Hexagonal BiVO2Se2 from first principles

BiVO2Se2 was modelled from InVS2Se2 (P-6m2; itself made from WSe2 by substitution) by replacing S by O, then replacing In by Bi.

Method
PBE+D3(BJ): plane-wave DFT (VASP), gave the structure

Computing times, on virtual CPUs of a shared server
Method | k-points | One run
PBE+D3(BJ) (VASP) | 14×14×3 | 3.2 min on 2 CPUs
One run is the wall time to compute the 6-atom cell from scratch, at fixed geometry with those k-points, plus any analysis of its bands, orbitals and charges, which differs between methods.

A machine-learned potential finds that this structure, once disturbed, distorts and gains at least 311 meV per atom. The density of states is a broadened average over interpolated bands, and can be 20% or more from the value at the Fermi level itself. Bulk BiVO2Se2 was computed with parallel spins. At its relaxed geometry under PBE+D3(BJ), one antiparallel start ends within 15 meV per magnetic atom, so the true order is left open.

Structure
{"space_group": "P-6m2 (No. 187)", "abc_angstrom": [2.955, 2.955, 13.101], "angles": [90, 90, 120], "sites": [["O", "2i", 0.6667, 0.3333, 0.085], ["V", "1c", 0.3333, 0.6667, 0], ["Se", "2h", 0.3333, 0.6667, 0.292], ["Bi", "1f", 0.6667, 0.3333, 0.5]]}

Properties
Method | Formation energy (eV/atom) | Spin moment per atom (μB) | Volume per atom (Å³) | Density of states at E_F (states/eV per atom)
PBE+D3(BJ) | −0.679 | 0.06 | 16.51 | 0.57

It has no band gap in PBE+D3(BJ), and the states at the Fermi level are mainly V d and Se p.